Relaxed structures: RuSi

In RuSi, every Ru atom was replaced by Co or Os. Each began in the structure of RuSi, and the atoms and the lattice relaxed within its symmetry.

RuSi (Pm-3m), relaxed in PBE (VASP):
{"group": "Pm-3m", "cell": {"a": 2.936}, "sites": [["Ru", "1a", 0, 0, 0], ["Si", "1b", 0.5, 0.5, 0.5]]}

RuSi (Pm-3m), relaxed in LAK (VASP):
{"group": "Pm-3m", "cell": {"a": 2.93}, "sites": [["Ru", "1a", 0, 0, 0], ["Si", "1b", 0.5, 0.5, 0.5]]}

RuSi (Pm-3m), relaxed in PBEsol (CP2K):
{"group": "Pm-3m", "cell": {"a": 2.922}, "sites": [["Ru", "1a", 0, 0, 0], ["Si", "1b", 0.5, 0.5, 0.5]]}

CoSi (Pm-3m), spin-polarized, relaxed in PBE (VASP):
{"group": "Pm-3m", "cell": {"a": 2.784}, "sites": [["Co", "1a", 0, 0, 0], ["Si", "1b", 0.5, 0.5, 0.5]]}

OsSi (Pm-3m), relaxed in PBE (VASP):
{"group": "Pm-3m", "cell": {"a": 2.961}, "sites": [["Os", "1a", 0, 0, 0], ["Si", "1b", 0.5, 0.5, 0.5]]}

OsSi (Pm-3m), relaxed in LDA (Quantum ESPRESSO):
{"group": "Pm-3m", "cell": {"a": 2.919}, "sites": [["Os", "1a", 0, 0, 0], ["Si", "1b", 0.5, 0.5, 0.5]]}

OsSi (Pm-3m), relaxed in LAK (VASP):
{"group": "Pm-3m", "cell": {"a": 2.946}, "sites": [["Os", "1a", 0, 0, 0], ["Si", "1b", 0.5, 0.5, 0.5]]}

CoSi (Pm-3m), held on the lattice of RuSi, spin-polarized, relaxed in PBE (VASP):
{"group": "Pm-3m", "cell": {"a": 2.936}, "sites": [["Co", "1a", 0, 0, 0], ["Si", "1b", 0.5, 0.5, 0.5]]}

CoSi (Pm-3m), held on the lattice of RuSi, spin-polarized, relaxed in LDA (Quantum ESPRESSO):
{"group": "Pm-3m", "cell": {"a": 2.893}, "sites": [["Co", "1a", 0, 0, 0], ["Si", "1b", 0.5, 0.5, 0.5]]}
